Computed properties of LuYO3 (P2/m)

This crystal was derived from LaYO3 (P2/m; itself made from La2O3 by substitution) by replacing La by Lu.

PBEsol: plane-wave DFT (VASP), gave the structure
PBE0@PBE: hybrid DFT (GPAW), at the PBEsol geometry
SevenNet-l3i5: machine-learned potential, relaxed for itself
SCAN: meta-GGA DFT (VASP), relaxed for itself

Computing times, on virtual CPUs of a shared server
Method | k-points | One run
PBEsol (VASP) | 4×6×4 | not given
SCAN (VASP) | 4×6×4 | not given
PBE0@PBE (GPAW) | 2×4×2 | 2.5 min on 4 CPUs
SevenNet-l3i5 | n/a | 1.4 s on 1 CPU
One run is the wall time to compute the 10-atom cell from scratch, at fixed geometry with those k-points, plus any analysis of its bands, orbitals and charges, which differs between methods.

The crystal is monoclinic, P2/m (No. 10), with a = 5.751 Å, b = 3.602 Å, c = 6.234 Å, β = 90.1°. Its sites are O 2n (0.352, 1/2, 0.169), 2m (0.644, 0, 0.336), 1a (0, 0, 0), 1f (0, 1/2, 1/2); Y 2n (0.755, 1/2, 0.168); Lu 2m (0.252, 0, 0.334). Y has 7 O at 2.18 to 2.52 Å; Lu has 7 O at 2.14 to 2.54 Å.

Property | Method and value
Band gap (eV) | PBEsol gives 3.96, PBE0@PBE gives 6.67, SCAN gives 4.55
Formation energy (eV/atom) | PBEsol gives −3.608, SevenNet-l3i5 gives −3.544
Volume per atom (Å³) | PBEsol gives 12.91, SevenNet-l3i5 gives 13.34, SCAN gives 13.04
Bulk modulus (GPa) | SevenNet-l3i5 gives 145
Harmonic-mean electron mass (m_e) | PBEsol gives 0.477
Harmonic-mean hole mass (m_e) | PBEsol gives 0.87

In PBEsol the gap is direct; the valence edge is mainly O p. Local-orbital vdW-DF in the program SIESTA disagrees on the harmonic-mean electron mass, giving 0.600 m_e.

At 0 K, SevenNet-l3i5 finds a vibration that is very soft or unstable.